Monoclinic SnHg3Se2Te2 from first principles

This crystal was derived from SnGe3Se2Te2 (C2/m; itself made from GeTe by substitution) by replacing Ge by Hg.

We optimised the atoms and lattice with plane-wave PBEsol in VASP, keeping the symmetry. For comparison we relaxed it with the machine-learned potential MACE-MPA-0.

Computing times, on virtual CPUs of a shared server
Method | k-points | One run
PBEsol (VASP) | 10×10×6 | 3.9 min on 8 CPUs
MACE-MPA-0 | n/a | under 1 s on 1 CPU
One run is the wall time to compute the 8-atom cell from scratch, at fixed geometry with those k-points, plus any analysis of its bands, orbitals and charges, which differs between methods.

A machine-learned potential finds that this structure, once disturbed, distorts and gains at least 13 meV per atom. The density of states is a broadened average over interpolated bands, and can be 20% or more from the value at the Fermi level itself.

{"space_group": "C2/m (No. 12)", "abc_angstrom": [13.871, 4.202, 7.197], "angles": [90, 100.6, 90], "sites": [["Hg", "2a", 0, 0, 0], ["Hg", "4i", 0.7605, 0, 0.2299], ["Se", "4i", 0.3752, 0, 0.1329], ["Sn", "2d", 0, 0.5, 0.5], ["Te", "4i", 0.1276, 0, 0.3612]]}

At 0 K, MACE-MPA-0 finds it unstable against strain.

Method | Formation energy (eV/atom) | Volume per atom (Å³) | Density of states at E_F (states/eV per atom)
PBEsol | −0.174 | 25.77 | 0.24
MACE-MPA-0 | −0.164 | 29.16 | n/a

It has no band gap in PBEsol.